Relaxed structures: MgCoZn11

In MgCoZn11, one Zn atom in 22 (next to 1 Co, 2 Mg and 9 Zn) was replaced by In or Sn. All runs used one cell of 26 atoms, in which the atoms and the lattice relaxed.

MgCoZn11 (P-1), relaxed in r2SCAN:
{"group": "P-1", "cell": {"a": 5.022, "b": 6.479, "c": 6.656, "alpha": 82.38, "beta": 69.2, "gamma": 68.1}, "sites": [["Co", "1c", 0, 0.5, 0], ["Mg", "1a", 0, 0, 0], ["Zn", "1b", 0, 0, 0.5], ["Zn", "1e", 0.5, 0.5, 0], ["Zn", "1f", 0.5, 0, 0.5], ["Zn", "2i", 0.0001, 0.6454, 0.3353], ["Zn", "2i", 0.2739, 0.2176, 0.2139], ["Zn", "2i", 0.3195, 0.6414, 0.6617], ["Zn", "2i", 0.4844, 0.217, 0.7888]]}

MgCoZn11 (P-1), relaxed in PBEsol:
{"group": "P-1", "cell": {"a": 5.003, "b": 6.436, "c": 6.657, "alpha": 82.37, "beta": 69.13, "gamma": 68.08}, "sites": [["Co", "1c", 0, 0.5, 0], ["Mg", "1a", 0, 0, 0], ["Zn", "1b", 0, 0, 0.5], ["Zn", "1e", 0.5, 0.5, 0], ["Zn", "1f", 0.5, 0, 0.5], ["Zn", "2i", 0.0003, 0.3551, 0.6644], ["Zn", "2i", 0.2741, 0.2173, 0.2137], ["Zn", "2i", 0.3219, 0.6417, 0.6622], ["Zn", "2i", 0.4847, 0.2162, 0.7893]]}

MgCoZn11 (P-1), relaxed in HISS:
{"group": "P-1", "cell": {"a": 5.056, "b": 6.584, "c": 6.677, "alpha": 82.37, "beta": 69.41, "gamma": 67.9}, "sites": [["Co", "1c", 0, 0.5, 0], ["Mg", "1a", 0, 0, 0], ["Zn", "1b", 0, 0, 0.5], ["Zn", "1e", 0.5, 0.5, 0], ["Zn", "1f", 0.5, 0, 0.5], ["Zn", "2i", 0.0027, 0.6457, 0.3316], ["Zn", "2i", 0.2719, 0.2187, 0.2135], ["Zn", "2i", 0.3165, 0.6408, 0.6649], ["Zn", "2i", 0.4805, 0.2176, 0.7906]]}

MgCoZn11 (P-1), relaxed in HSE06:
{"group": "P-1", "cell": {"a": 5.088, "b": 6.598, "c": 6.732, "alpha": 82.38, "beta": 69.43, "gamma": 67.89}, "sites": [["Co", "1c", 0, 0.5, 0], ["Mg", "1a", 0, 0, 0], ["Zn", "1b", 0, 0, 0.5], ["Zn", "1e", 0.5, 0.5, 0], ["Zn", "1f", 0.5, 0, 0.5], ["Zn", "2i", 0.0026, 0.6458, 0.3314], ["Zn", "2i", 0.2715, 0.2182, 0.2131], ["Zn", "2i", 0.3175, 0.6407, 0.665], ["Zn", "2i", 0.4799, 0.2166, 0.7916]]}

In substituting for Zn (next to 1 Co, 2 Mg and 9 Zn) in MgCoZn11 (P-1), 1 in 22, relaxed in r2SCAN:
26
Lattice="-2.6748 0.0061 -6.0149 -2.5998 6.3006 0.0678 7.4806 -0.0912 -6.202" pbc="T T T"
Zn 4.72 2.013 -10.046
Zn 2.076 4.151 -9.946
Co 3.58 -0.036 -9.144
Zn -1.521 6.252 -9.039
Zn 2.398 2.104 -8.277
Zn -0.141 4.155 -8.198
Zn 4.697 1.249 -7.426
Zn 2.26 4.891 -7.415
Zn -0.185 1.138 -7.272
Mg 7.364 -0.001 -6.196
Mg 2.443 -0.003 -6.142
Zn -1.384 3.043 -6.063
Zn 1.141 3.068 -6.109
Zn 3.668 3.139 -6.096
Zn 4.982 1.307 -4.8
Zn 2.418 4.926 -4.783
In -2.747 4.976 -4.746
Zn -0.047 1.449 -4.63
Zn -0.152 4.154 -3.976
Zn 2.447 2.048 -3.938
Co -1.364 6.274 -2.983
Zn -1.328 0.136 -2.863
Zn 0.267 2.14 -2.2
Zn -2.641 4.26 -2.001
Zn -0.138 4.75 -1.475
Zn -1.262 2.955 -0.118

In substituting for Zn (next to 1 Co, 2 Mg and 9 Zn) in MgCoZn11 (P-1), 1 in 22, relaxed in PBEsol:
26
Lattice="-2.6597 0.0017 -5.9753 -2.5798 6.2925 0.0696 7.4469 -0.0833 -6.165" pbc="T T T"
Zn 4.719 2.023 -9.976
Zn 2.09 4.147 -9.883
Co 3.57 -0.036 -9.088
Zn 6.125 0.037 -9.012
Zn -1.504 6.248 -8.978
Zn 2.392 2.101 -8.226
Zn -0.133 4.15 -8.148
Zn 4.69 1.253 -7.378
Zn 2.26 4.89 -7.361
Zn -0.191 1.132 -7.219
Mg 7.333 -0.008 -6.156
Mg 2.439 0.002 -6.102
Zn 1.145 3.063 -6.074
Zn 3.658 3.138 -6.053
Zn -1.371 3.046 -6.033
Zn 4.967 1.307 -4.772
Zn 2.412 4.924 -4.752
In -2.721 4.982 -4.726
Zn -0.052 1.451 -4.604
Zn -0.142 4.151 -3.953
Zn 2.429 2.053 -3.905
Co 1.226 -0.021 -3.033
Zn 0.227 2.134 -2.179
Zn -2.617 4.236 -1.999
Zn -0.128 4.747 -1.467
Zn -1.253 2.96 -0.1

In substituting for Zn (next to 1 Co, 2 Mg and 9 Zn) in MgCoZn11 (P-1), 1 in 22, relaxed in HISS:
26
Lattice="-2.6709 0.0309 -6.0584 -2.6401 6.4067 0.0621 7.5055 -0.1239 -6.2624" pbc="T T T"
Zn 4.77 1.989 -10.143
Zn 2.082 4.249 -10.027
Co 3.601 -0.044 -9.204
Zn 6.165 -0.012 -9.18
Zn -1.552 6.362 -9.124
Zn 2.433 2.112 -8.369
Zn -0.177 4.264 -8.27
Zn 4.743 1.263 -7.512
Zn -2.857 4.904 -7.524
Zn 2.235 4.984 -7.47
Zn -0.2 1.202 -7.357
Mg 7.43 -0.053 -6.286
Mg 2.47 -0.004 -6.236
Zn 1.125 3.131 -6.161
Zn -1.409 3.107 -6.107
Zn 3.656 3.149 -6.147
Zn 5.019 1.257 -4.862
Zn 2.429 4.992 -4.827
In -2.721 5.089 -4.786
Zn -0.031 1.457 -4.679
Zn 2.454 2.025 -3.978
Zn -0.195 4.235 -3.98
Co 1.216 -0.02 -3.049
Zn 0.194 2.145 -2.207
Zn -2.686 4.35 -2.029
Zn -1.298 3.053 -0.075

In substituting for Zn (next to 1 Co, 2 Mg and 9 Zn) in MgCoZn11 (P-1), 1 in 22, relaxed in HSE06:
26
Lattice="-2.6864 0.0343 -6.0806 -2.6668 6.4556 0.0639 7.5555 -0.1372 -6.2883" pbc="T T T"
Zn 4.808 2.007 -10.175
Zn 2.082 4.268 -10.057
Co 3.632 -0.048 -9.252
Zn 6.211 -0.017 -9.211
Zn -1.565 6.414 -9.156
Zn 2.457 2.125 -8.402
Zn -0.187 4.305 -8.292
Zn 4.759 1.244 -7.528
Zn 2.241 5.02 -7.492
Zn -0.212 1.184 -7.371
Mg 7.461 -0.059 -6.28
Mg 2.47 -0.001 -6.234
Zn 1.139 3.134 -6.197
Zn 3.688 3.173 -6.172
Zn -1.41 3.134 -6.139
Zn 5.053 1.259 -4.882
Zn 2.432 5.02 -4.846
In -2.765 5.117 -4.808
Zn -0.034 1.463 -4.703
Zn 2.475 2.047 -3.989
Zn -0.204 4.266 -4.01
Co 1.236 -0.019 -3.085
Zn 0.21 2.162 -2.225
Zn -2.712 4.399 -2.028
Zn -0.197 4.903 -1.484
Zn -1.298 3.051 -0.101

Sn substituting for Zn (next to 1 Co, 2 Mg and 9 Zn) in MgCoZn11 (P-1), 1 in 22, relaxed in r2SCAN:
26
Lattice="-2.5848 0.0413 -5.9952 -2.7666 6.3972 0.1389 7.5964 -0.3111 -6.3417" pbc="T T T"
Mg 4.842 -0.056 -12.003
Zn 2.657 1.447 -10.81
Zn 1.919 4.053 -9.961
Co 3.786 -0.147 -9.304
Zn 2.613 1.94 -8.285
Zn -0.201 4.247 -8.211
Zn 2.347 4.627 -7.565
Zn -0.113 1.119 -7.378
Zn -2.746 4.898 -7.445
Zn 4.58 0.616 -7.159
Zn 3.789 2.98 -6.214
Zn 1.167 2.977 -6.125
Zn -1.413 3.064 -6.094
Mg 2.183 -0.051 -5.98
Zn 2.312 4.974 -4.941
Zn -0.126 1.323 -4.735
Sn -3.059 4.829 -4.605
Zn 2.577 2.046 -4.005
Zn -0.285 4.179 -3.993
Zn -2.497 2.235 -3.539
Co 1.333 -0.055 -3.277
Zn 3.834 -0.12 -3.261
Zn -1.19 0.297 -2.596
Zn 0.497 2.229 -2.446
Zn -2.672 4.589 -1.811
Zn -1.337 2.714 -0.735

Sn substituting for Zn (next to 1 Co, 2 Mg and 9 Zn) in MgCoZn11 (P-1), 1 in 22, relaxed in PBEsol:
26
Lattice="-2.5547 0.0568 -5.973 -2.7595 6.3793 0.1326 7.5603 -0.3113 -6.3399" pbc="T T T"
Mg 4.843 -0.041 -11.978
Zn 2.688 1.482 -10.785
Zn 1.903 4.049 -9.933
Co 3.785 -0.132 -9.286
Zn 2.624 1.955 -8.27
Zn -0.189 4.253 -8.196
Zn 2.349 4.617 -7.555
Zn -2.713 4.901 -7.435
Zn -0.114 1.108 -7.347
Zn 4.558 0.603 -7.126
Zn 3.785 2.98 -6.2
Zn 1.17 2.97 -6.119
Zn -1.397 3.073 -6.083
Mg 2.178 -0.068 -5.97
Zn 2.282 4.989 -4.955
Zn -0.128 1.316 -4.737
Sn -3.073 4.81 -4.602
Zn 2.563 2.042 -4.01
Zn -0.287 4.169 -3.991
Zn -2.458 2.257 -3.483
Co 1.33 -0.056 -3.287
Zn 3.82 -0.105 -3.262
Zn -1.173 0.303 -2.582
Zn 0.502 2.231 -2.462
Zn -2.662 4.579 -1.811
Zn -1.326 2.697 -0.753

Sn substituting for Zn (next to 1 Co, 2 Mg and 9 Zn) in MgCoZn11 (P-1), 1 in 22, relaxed in HISS:
26
Lattice="-2.5919 0.068 -6.0394 -2.8211 6.4643 0.1322 7.6697 -0.3393 -6.4098" pbc="T T T"
Mg 4.89 -0.071 -12.136
Zn 2.661 1.389 -10.936
Zn 5.128 1.929 -10.001
Zn 1.987 4.132 -10.025
Co 3.842 -0.139 -9.423
Zn 2.651 1.969 -8.404
Zn -0.19 4.365 -8.247
Zn 2.353 4.72 -7.59
Zn -0.13 1.136 -7.456
Zn -2.783 4.997 -7.506
Zn 4.647 0.702 -7.337
Zn 3.806 3.01 -6.257
Zn 1.188 2.99 -6.218
Zn -1.389 3.111 -6.168
Mg 2.258 -0.041 -5.995
Zn 2.342 4.947 -4.942
Zn -0.073 1.356 -4.78
Sn -3.034 4.897 -4.667
Zn 2.595 2.05 -4.013
Zn -0.354 4.198 -3.979
Co 1.329 -0.06 -3.317
Zn 3.856 -0.15 -3.309
Zn -1.26 0.224 -2.77
Zn 0.416 2.181 -2.419
Zn -2.732 4.642 -1.843
Zn -1.338 2.834 -0.59

Sn substituting for Zn (next to 1 Co, 2 Mg and 9 Zn) in MgCoZn11 (P-1), 1 in 22, relaxed in HSE06:
26
Lattice="-2.5725 0.0668 -6.0831 -2.8508 6.4974 0.1565 7.7324 -0.371 -6.5078" pbc="T T T"
Mg 4.959 -0.087 -12.224
Zn 2.766 1.414 -11.049
Zn 2.005 4.137 -10.131
Co 3.908 -0.155 -9.538
Zn 2.725 1.949 -8.488
Zn -0.152 4.39 -8.308
Zn 2.424 4.671 -7.691
Zn -2.741 5.001 -7.554
Zn -0.112 1.1 -7.509
Zn 4.647 0.571 -7.353
Zn 1.215 2.98 -6.277
Zn 3.876 2.988 -6.339
Zn -1.398 3.118 -6.207
Mg 2.239 -0.049 -6.031
Zn 2.333 4.988 -5.023
Zn -0.082 1.336 -4.833
Sn -3.097 4.907 -4.693
Zn 2.629 2.062 -4.071
Zn -0.373 4.233 -4.018
Zn -2.513 2.302 -3.558
Co 1.361 -0.054 -3.364
Zn 3.893 -0.15 -3.369
Zn -1.227 0.263 -2.724
Zn 0.482 2.226 -2.494
Zn -2.718 4.703 -1.825
Zn -1.367 2.764 -0.73
